Relaxed structures: Sn4Ge4SeTe7

One point defect at a time was put into Sn4Ge4SeTe7: Sn vacancy (site 1 of 4); Se-on-Te antisite (site 3 of 7); Sn-on-Te antisite (site 6 of 7). The perfect cell has 32 atoms. Its lattice was held, and the atoms relaxed.

A neutral Sn vacancy (site 1 of 4) in Sn4Ge4SeTe7 (P1), 32-atom cell, relaxed in r2SCAN:
31
Lattice="-0.001 8.6136 0.0012 -0.6596 4.3079 7.472 15.0826 -2.1549 0.0799" pbc="T T T"
Te 5.76 -0.018 0.437
Te 5.734 4.314 0.435
Ge 10.938 -0.015 0.963
Ge 10.949 4.326 0.967
Te 1.88 2.148 1.565
Te 1.852 6.45 1.561
Sn 7.245 2.138 1.899
Sn 7.406 6.464 1.877
Te 13.238 2.16 2.424
Te 13.212 6.466 2.466
Ge 3.109 4.297 2.941
Ge 3.165 8.6 2.932
Te 9.357 4.288 3.278
Te 9.342 8.648 3.28
Ge 14.49 0.052 3.783
Ge 14.488 4.273 3.774
Te 5.406 2.159 4.322
Te 5.442 6.449 4.295
Sn 11.255 2.172 4.738
Sn 10.816 6.461 4.745
Se 1.679 8.6 5.047
Se 1.65 4.299 5.063
Ge 6.731 4.307 5.647
Ge 6.71 8.598 5.638
Te 12.875 4.386 6.121
Te 12.869 8.566 6.123
Sn 2.964 6.481 6.433
Sn 2.92 10.722 6.437
Te 8.967 6.468 7.128
Te 9.018 10.769 7.091
Sn 14.303 2.162 7.519

A neutral Sn vacancy (site 1 of 4) in Sn4Ge4SeTe7 (P1), 32-atom cell, relaxed in PBEsol:
31
Lattice="-0.0006 8.5522 0.0007 -0.6469 4.2768 7.4401 14.2787 -2.1391 0.0341" pbc="T T T"
Te 5.337 -0.021 0.408
Te 5.317 4.291 0.415
Ge 10.474 -0.003 0.905
Ge 10.477 4.277 0.921
Te 1.726 2.15 1.577
Te 1.708 6.395 1.581
Sn 7.011 6.431 1.849
Sn 6.865 2.119 1.856
Te 12.526 2.144 2.33
Te 12.476 6.42 2.399
Ge 3.051 4.27 2.924
Ge 3.052 8.542 2.911
Te 8.781 4.239 3.252
Te 8.77 8.596 3.261
Ge 13.826 0.041 3.725
Ge 13.815 4.247 3.715
Te 5.052 2.144 4.291
Te 5.087 6.405 4.258
Sn 10.644 2.157 4.693
Sn 10.283 6.408 4.679
Se 1.433 8.541 4.947
Se 1.43 4.272 4.992
Ge 6.429 4.267 5.615
Ge 6.425 8.546 5.592
Te 12.164 4.384 6.13
Te 12.153 8.467 6.122
Sn 2.761 6.455 6.388
Sn 2.711 10.633 6.387
Te 8.481 10.692 7.01
Te 8.431 6.42 7.059
Sn 13.623 2.139 7.44

A neutral Se-on-Te antisite (site 3 of 7) in Sn4Ge4SeTe7 (P1), 32-atom cell, relaxed in r2SCAN:
32
Lattice="-0.001 8.6136 0.0012 -0.6596 4.3079 7.472 15.0826 -2.1549 0.0799" pbc="T T T"
Sn 15.037 2.155 0.113
Te 5.728 0.004 0.39
Te 5.726 4.302 0.39
Ge 10.923 -0.096 0.926
Ge 10.92 4.401 0.929
Te 1.971 2.155 1.583
Te 1.969 6.458 1.595
Sn 7.302 6.461 1.816
Sn 7.239 2.152 1.856
Te 13.211 2.152 2.486
Te 13.249 6.46 2.455
Ge 3.195 4.297 2.994
Ge 3.193 8.623 2.998
Te 9.325 4.307 3.241
Te 9.327 8.612 3.242
Ge 14.553 4.296 3.782
Ge 14.547 8.623 3.788
Te 5.435 2.153 4.299
Te 5.486 6.46 4.28
Sn 10.812 6.457 4.721
Sn 10.76 2.155 4.84
Se 1.663 4.307 5.046
Se 1.666 8.615 5.051
Ge 6.739 4.327 5.633
Ge 6.738 8.594 5.632
Te 12.891 4.306 6.105
Te 12.887 8.613 6.103
Sn 2.971 6.464 6.426
Sn 2.964 10.765 6.424
Te 8.981 6.46 7.109
Se 9.104 10.767 7.206
Sn 14.407 10.762 7.551

A neutral Se-on-Te antisite (site 3 of 7) in Sn4Ge4SeTe7 (P1), 32-atom cell, relaxed in PBEsol:
32
Lattice="-0.0006 8.5522 0.0007 -0.6469 4.2768 7.4401 14.2787 -2.1391 0.0341" pbc="T T T"
Sn 0.019 4.285 0.048
Sn 0.057 8.543 0.004
Te 5.321 0.004 0.364
Te 5.319 4.273 0.363
Ge 10.418 -0.108 0.896
Ge 10.415 4.385 0.898
Te 1.851 2.138 1.59
Te 1.857 6.411 1.614
Sn 6.862 2.136 1.831
Sn 6.943 6.418 1.752
Te 12.432 2.137 2.417
Te 12.491 6.414 2.378
Ge 3.117 4.256 2.986
Ge 3.11 8.573 3
Te 8.755 4.275 3.2
Te 8.758 8.552 3.203
Ge 13.848 0.024 3.727
Ge 13.853 4.252 3.727
Te 5.16 6.414 4.249
Te 5.113 2.134 4.287
Sn 10.272 6.409 4.666
Sn 10.204 2.143 4.776
Se 1.428 4.277 4.95
Se 1.432 8.553 4.966
Ge 6.454 4.313 5.626
Ge 6.454 8.517 5.622
Te 12.148 4.275 6.059
Te 12.14 8.551 6.051
Sn 2.776 6.422 6.357
Sn 2.76 10.686 6.375
Te 8.444 6.412 7.044
Se 8.531 10.689 7.132

A neutral Sn-on-Te antisite (site 6 of 7) in Sn4Ge4SeTe7 (P1), 32-atom cell, relaxed in r2SCAN:
32
Lattice="-0.001 8.6136 0.0012 -0.6596 4.3079 7.472 15.0826 -2.1549 0.0799" pbc="T T T"
Sn 15.007 6.425 0.107
Te 5.712 4.308 0.416
Te 5.585 0 0.58
Ge 10.976 -0.011 1.005
Ge 10.821 4.322 1.031
Te 1.999 2.132 1.576
Te 1.98 6.473 1.599
Sn 7.224 2.178 1.906
Sn 7.271 6.433 1.876
Te 13.242 2.146 2.509
Te 13.238 6.467 2.516
Ge 3.575 8.624 2.605
Ge 3.19 4.293 3.01
Sn 9.148 4.298 3.278
Te 9.345 8.609 3.311
Ge 14.544 4.284 3.813
Ge 14.555 8.637 3.83
Te 5.449 2.176 4.336
Te 5.482 6.452 4.318
Sn 10.786 2.242 4.623
Sn 10.703 6.368 4.721
Se 1.654 4.298 5.072
Se 1.548 8.618 5.242
Ge 7.072 4.321 5.282
Ge 6.748 8.616 5.653
Te 12.874 4.309 6.149
Te 12.834 8.595 6.088
Sn 2.944 6.508 6.425
Sn 2.924 10.721 6.434
Te 8.997 10.78 7.129
Te 8.974 6.46 7.162
Sn -0.565 8.64 7.331

A neutral Sn-on-Te antisite (site 6 of 7) in Sn4Ge4SeTe7 (P1), 32-atom cell, relaxed in PBEsol:
32
Lattice="-0.0006 8.5522 0.0007 -0.6469 4.2768 7.4401 14.2787 -2.1391 0.0341" pbc="T T T"
Te 5.298 4.267 0.428
Te 5.256 -0.005 0.507
Ge 10.472 0.001 0.942
Ge 10.376 4.282 0.994
Te 1.802 2.133 1.606
Te 1.806 6.421 1.63
Sn 6.937 6.381 1.841
Sn 6.911 2.163 1.871
Te 12.508 2.141 2.412
Te 12.478 6.413 2.431
Ge 3.374 8.57 2.711
Ge 3.092 4.245 2.99
Sn 8.632 4.275 3.241
Te 8.739 8.55 3.267
Ge 13.875 4.284 3.744
Ge 13.86 8.559 3.768
Te 5.073 2.153 4.303
Te 5.099 6.418 4.292
Sn 10.273 2.224 4.548
Sn 10.217 6.341 4.624
Se 1.424 4.252 5.019
Se 1.402 8.555 5.069
Ge 6.695 4.287 5.347
Ge 6.43 8.542 5.641
Te 12.101 4.273 6.118
Te 12.05 8.545 6.053
Sn 2.78 6.428 6.383
Sn 2.777 10.673 6.394
Te 8.453 10.699 7.049
Te 8.422 6.422 7.075
Sn -0.522 8.586 7.308
Sn -0.638 12.789 7.436
